Relaxed structures: Sc4In3N7

In Sc4In3N7, every In atom was replaced by Al, Ga or Y. Each began in the structure of Sc4In3N7, and the atoms and the lattice relaxed within its symmetry.

Sc4Ga3N7 (Cm), held on the lattice of Sc4In3N7, relaxed in PBEsol (VASP):
{"group": "Cm", "cell": {"a": 10.185, "b": 4.557, "c": 7.195, "beta": 97.97}, "sites": [["Ga", "2a", 0.0136, 0, 0.9682], ["Ga", "2a", 0.2999, 0, 0.8409], ["Ga", "2a", 0.3335, 0.5, 0.5595], ["N", "2a", 0.1002, 0, 0.734], ["N", "2a", 0.1345, 0.5, 0.431], ["N", "2a", 0.2066, 0, 0.1538], ["N", "2a", 0.3121, 0.5, 0.8514], ["N", "2a", 0.3588, 0, 0.578], ["N", "2a", 0.4153, 0.5, 0.315], ["N", "2a", 0.4984, 0, 0.9975], ["Sc", "2a", 0.0655, 0.5, 0.7122], ["Sc", "2a", 0.1314, 0, 0.4311], ["Sc", "2a", 0.2116, 0.5, 0.1417], ["Sc", "2a", 0.4187, 0, 0.2857]]}
